Relaxed structures: SeS2

Biaxial strain was applied to SeS2 in the (010) plane. Positive strain is tensile. Indices refer to the conventional cell of the ordered crystal (C2). The atoms and the rest of the lattice relaxed, so that the only stress is the imposed one.

SeS2 (C2), -2% biaxial strain in the (010) plane, relaxed in PBE+D3(BJ):
{"group": "C2", "cell": {"a": 6.991, "b": 4.396, "c": 9.125, "beta": 90.77}, "sites": [["S", "4c", 0.0013, 0.206, 0.7612], ["S", "4c", 0.1039, 0.9061, 0.9194], ["Se", "4c", 0.1244, 0.8879, 0.4098]]}

SeS2 (C2), -1% biaxial strain in the (010) plane, relaxed in PBE+D3(BJ):
{"group": "C2", "cell": {"a": 7.062, "b": 4.341, "c": 9.219, "beta": 90.77}, "sites": [["S", "4c", 0.0021, 0.2067, 0.2616], ["S", "4c", 0.1027, 0.9053, 0.4199], ["Se", "4c", 0.1223, 0.8881, 0.9099]]}

SeS2 (C2), +1% biaxial strain in the (010) plane, relaxed in PBE+D3(BJ):
{"group": "C2", "cell": {"a": 7.205, "b": 4.234, "c": 9.405, "beta": 90.77}, "sites": [["S", "4c", 0.0032, 0.2078, 0.2622], ["S", "4c", 0.1006, 0.9043, 0.4206], ["Se", "4c", 0.1184, 0.8879, 0.9101]]}

SeS2 (C2), +2% biaxial strain in the (010) plane, relaxed in PBE+D3(BJ):
{"group": "C2", "cell": {"a": 7.276, "b": 4.181, "c": 9.498, "beta": 90.77}, "sites": [["S", "4c", 0.0036, 0.2084, 0.7625], ["S", "4c", 0.0995, 0.9041, 0.921], ["Se", "4c", 0.1165, 0.8874, 0.4102]]}

SeS2 (C2), +2% biaxial strain in the (010) plane, other dimensions held, relaxed in PBE+D3(BJ):
{"group": "C2", "cell": {"a": 7.276, "b": 4.288, "c": 9.498, "beta": 90.77}, "sites": [["S", "4c", 0.0035, 0.2036, 0.2624], ["S", "4c", 0.0991, 0.9059, 0.4206], ["Se", "4c", 0.1161, 0.8905, 0.91]]}
